Relaxed structures: Cs2UO2Cl4

The amount of N in Cs2UO2Cl4 was varied, by putting it in place of one O atom in cells of 36 and 18 atoms. In each cell the atoms and the lattice relaxed.

Cs2UO2Cl4 (C2/m), relaxed in r2SCAN:
{"group": "C2/m", "cell": {"a": 12.014, "b": 7.718, "c": 5.878, "beta": 100.96}, "sites": [["Cl", "8j", 0.0998, 0.2515, 0.7967], ["Cs", "4i", 0.1669, 0.5, 0.3243], ["O", "4i", 0.118, 0, 0.2349], ["U", "2a", 0, 0, 0]]}

N substituting for O in Cs2UO2Cl4 (C2/m), 12.5% N, spin-polarized, relaxed in PBEsol:
36
Lattice="-5.8199 0.0045 7.5913 -5.8199 0.0045 -7.5913 2.2711 -11.6552 0" pbc="T T T"
Cl -4.962 -10.504 -5.685
Cl -3.29 -6.99 -5.714
Cl -6.103 -4.673 -5.72
Cl -4.39 -1.135 -5.674
Cs -2.059 -9.699 -3.793
O -5.811 -7.23 -3.794
U -4.697 -5.827 -3.794
O -3.583 -4.425 -3.794
Cs -7.311 -1.945 -3.841
Cl -4.965 -10.497 -1.927
Cl -3.289 -6.985 -1.871
Cl -6.108 -4.665 -1.877
Cl -4.426 -1.158 -1.925
U -9.35 -11.64 0
O -2.446 -10.252 0
O -8.244 -10.215 0
Cs -6.197 -7.779 0
Cs -0.372 -7.779 0
Cs -9.026 -3.864 0
Cs -3.208 -3.882 0
O -6.947 -1.4 0
N -1.072 -1.415 0
U -5.832 0.001 0
Cl -4.965 -10.497 1.927
Cl -3.289 -6.985 1.871
Cl -6.108 -4.665 1.877
Cl -4.426 -1.158 1.925
Cs -2.059 -9.699 3.793
O -5.811 -7.23 3.794
U -4.697 -5.827 3.794
O -3.583 -4.425 3.794
Cs -7.311 -1.945 3.841
Cl -4.962 -10.504 5.685
Cl -3.29 -6.99 5.714
Cl -6.103 -4.673 5.72
Cl -4.39 -1.135 5.674

N substituting for O in Cs2UO2Cl4 (C2/m), 12.5% N, spin-polarized, relaxed in r2SCAN:
36
Lattice="-5.8815 -0.0085 7.7063 -5.8815 -0.0085 -7.7063 2.269 -11.8038 0" pbc="T T T"
Cl -5.03 -10.638 -5.777
Cl -3.338 -7.091 -5.792
Cl -6.188 -4.74 -5.798
Cl -4.438 -1.167 -5.769
O -5.874 -7.308 -3.858
U -4.765 -5.915 -3.855
O -3.656 -4.522 -3.852
Cs -7.401 -1.978 -3.884
Cs -2.085 -9.838 -3.849
Cl -5.034 -10.638 -1.944
Cl -3.341 -7.091 -1.913
Cl -6.194 -4.739 -1.918
Cl -4.464 -1.194 -1.941
U -9.474 -11.811 0
O -8.364 -10.401 0
O -2.502 -10.427 0
Cs -6.293 -7.893 0
Cs -0.405 -7.879 0
Cs -3.26 -3.968 0
Cs -9.123 -3.939 0
O -6.998 -1.402 0
N -1.082 -1.399 0
U -5.885 -0.013 0
Cl -5.034 -10.638 1.944
Cl -3.341 -7.091 1.913
Cl -6.194 -4.739 1.918
Cl -4.464 -1.194 1.941
Cs -2.085 -9.838 3.849
O -5.874 -7.308 3.858
U -4.765 -5.915 3.855
O -3.656 -4.522 3.852
Cs -7.401 -1.978 3.884
Cl -5.03 -10.638 5.777
Cl -3.338 -7.091 5.792
Cl -6.188 -4.74 5.798
Cl -4.438 -1.167 5.769

N substituting for O in Cs2UO2Cl4 (C2/m), 25% N, spin-polarized, relaxed in PBEsol:
18
Lattice="0 0 -7.5759 -4.6845 -5.8178 3.788 -6.9689 5.8373 -3.788" pbc="T T T"
U -11.644 0.025 -7.576
O -4.73 1.407 -7.576
Cs -8.468 3.89 -7.576
Cl -4.433 -1.154 -5.654
Cl -10.234 -1.125 -5.659
Cl -1.42 1.145 -5.666
Cl -7.253 1.158 -5.656
O -3.567 -4.389 -3.788
Cs -7.328 -1.95 -3.788
Cs -4.361 1.959 -3.788
N -8.052 4.423 -3.788
Cl -4.433 -1.154 -1.922
Cl -10.234 -1.125 -1.917
Cl -1.42 1.145 -1.91
Cl -7.253 1.158 -1.92
Cs -3.195 -3.859 0
O -6.954 -1.403 0
U -5.842 0.002 0

N substituting for O in Cs2UO2Cl4 (C2/m), 25% N, spin-polarized, relaxed in r2SCAN:
18
Lattice="0 0 -7.6949 -4.7558 -5.9195 3.8475 -7.0158 5.8916 -3.8475" pbc="T T T"
U -11.766 -0.022 -7.695
O -4.788 1.374 -7.695
Cs -8.547 3.918 -7.695
Cl -10.342 -1.191 -5.759
Cl -4.473 -1.197 -5.756
Cl -7.322 1.156 -5.755
Cl -1.432 1.169 -5.764
O -3.642 -4.503 -3.847
Cs -7.417 -1.996 -3.847
Cs -4.381 1.962 -3.847
N -8.111 4.489 -3.847
Cl -10.342 -1.191 -1.936
Cl -4.473 -1.197 -1.939
Cl -7.322 1.156 -1.94
Cl -1.432 1.169 -1.931
Cs -3.251 -3.959 0
O -7.007 -1.413 0
U -5.897 -0.02 0
